Crystal record: SrMn3O7 (Pmmn)

The starting structure is that of SrV3O7 (Pmmn), with V replaced by Mn.

Method
VASP relaxed the atoms and the lattice in PBE+U, with PBE PAW potentials (O, Mn_pv, Sr_sv), a 520 eV cutoff, Gaussian smearing of 0.05 eV, U = 3.9 eV on Mn d and 4×2×4 k-points along the computed cell's own vectors. r2SCAN was run once at that geometry, with no U, from the same starting spins. The spins are collinear and spin–orbit coupling is left out, so no moment has an orbital part. An atom's moment is the part within a sphere round it, so the atoms' moments needn't add up to the cell's. In a test, such moments on V to Ni lay typically 0.2 to 0.4 μB from measured ordered moments. In a test, a search of spin orders like the one below ended with antiparallel spins for three in four known antiferromagnets, and with parallel ones for seven in eight ferromagnets.

Computing times, on virtual CPUs of a shared server
Method | k-points | Work | Runs | Total CPU time
PBE+U (VASP) | 4×2×4 | 1 cell of 22 atoms, relaxed | 7 | 3.7 h
r2SCAN (VASP) | 4×2×4 | 1 cell of 22 atoms, fixed geometry | 1 | 69 min
A total includes any relaxation, mostly from another method's geometry, and further runs for band edges, spin states, other properties or references, whose cells and meshes can differ.

The PBE+U formation energy is against the pure elements, each relaxed by the same method but with no U on Mn. It includes the fitted corrections of Wang et al. (2021) that the Materials Project uses: −0.687 eV for each O and −1.668 eV for each Mn. In a test on known compounds, such values lay typically 0.05 eV per atom from measured enthalpies, and over 0.18 in one case of ten. It doesn't show whether the crystal is stable against other compounds.

Structure
The crystal is orthorhombic (Pmmn). Its 22-atom cell in JSON:
{"lattice_angstrom": [[5.3643, 0.0, 0.0], [0.0, 10.7201, 0.0], [0.0, 0.0, 5.2798]], "species": ["O", "O", "O", "O", "O", "O", "O", "O", "O", "O", "O", "O", "O", "O", "Mn", "Mn", "Mn", "Mn", "Mn", "Mn", "Sr", "Sr"], "fractional": [[0.5, 0.0, 0.6227], [0.0, 0.5, 0.3773], [0.0, 0.2017, 0.6115], [0.5, 0.2983, 0.3885], [0.5, 0.7017, 0.3885], [0.0, 0.7983, 0.6115], [0.7383, 0.1292, 0.0435], [0.2383, 0.3708, 0.9565], [0.7617, 0.6292, 0.9565], [0.2617, 0.8708, 0.0435], [0.7617, 0.3708, 0.9565], [0.2617, 0.1292, 0.0435], [0.7383, 0.8708, 0.0435], [0.2383, 0.6292, 0.9565], [0.5, 0.0, 0.9461], [0.5, 0.263, 0.0788], [0.5, 0.737, 0.0788], [0.0, 0.5, 0.0539], [0.0, 0.237, 0.9212], [0.0, 0.763, 0.9212], [0.0, 0.0, 0.4197], [0.5, 0.5, 0.5803]]}

Spin moments in μB, in the same order of atoms:
PBE+U: 0.06 −0.06 0.11 −0.11 −0.11 0.11 −0.03 0.03 0.03 −0.03 0.03 −0.03 −0.03 0.03 3.02 −2.81 −2.81 −3.02 2.81 2.81 0.01 −0.01
r2SCAN: 0.19 −0.19 0.22 −0.22 −0.22 0.22 −0.01 0.01 0.01 −0.01 0.01 −0.01 −0.01 0.01 2.76 −2.56 −2.56 −2.76 2.56 2.56 0.01 −0.01

Results
Property | Method and value
Net spin moment of the 22-atom cell | PBE+U gives 0.00 μB, r2SCAN gives 0.00 μB
Formation energy | PBE+U gives −1.860 eV/atom
Volume | PBE+U gives 13.80 Å³ per atom

In PBE+U the state given has antiparallel spins that cancel, and a gap at the computed k-points. Its spins started with sizes of 5 μB on Mn. The crystal was first relaxed from a start with parallel spins, and two other patterns of signs were then tried at that geometry. The lower lay 4 meV per atom of Mn below the first state, so it was relaxed in its turn and is the one given. The first had parallel spins, with a net moment of 18.00 μB for this cell. So small a difference leaves the true order open. The relaxation kept the symmetry of the atoms and their starting spins. Any distortions of under 0.02 Å were then averaged out.